Relaxed structures: Bi2WO6

In Bi2WO6, every Bi atom was replaced by Y, In, Sb or La. Each began in the structure of Bi2WO6, and the atoms and the lattice relaxed within its symmetry.

Y2WO6 (C2/m), unstable to distortion according to a learned potential, relaxed in PBEsol (VASP):
{"group": "C2/m", "cell": {"a": 15.805, "b": 3.739, "c": 8.133, "beta": 104.35}, "sites": [["O", "4i", 0.0021, 0, 0.6775], ["O", "4i", 0.0833, 0.5, 0.5366], ["O", "4i", 0.0898, 0.5, 0.1969], ["O", "4i", 0.0957, 0.5, 0.8818], ["O", "4i", 0.2336, 0, 0.3667], ["O", "4i", 0.24, 0, 0.8704], ["W", "4i", 0.0004, 0.5, 0.7047], ["Y", "4i", 0.1765, 0, 0.0858], ["Y", "4i", 0.1825, 0, 0.5953]]}

In2WO6 (C2/m), held on the lattice of Bi2WO6, relaxed in PBEsol (VASP):
{"group": "C2/m", "cell": {"a": 16.179, "b": 3.808, "c": 8.214, "beta": 101.82}, "sites": [["In", "4i", 0.1783, 0, 0.5911], ["In", "4i", 0.1935, 0, 0.1128], ["O", "4i", 0.0177, 0, 0.3305], ["O", "4i", 0.0731, 0.5, 0.8734], ["O", "4i", 0.0849, 0.5, 0.5504], ["O", "4i", 0.1068, 0.5, 0.2035], ["O", "4i", 0.2266, 0, 0.8691], ["O", "4i", 0.2386, 0, 0.3742], ["W", "4i", 0.0126, 0.5, 0.2962]]}
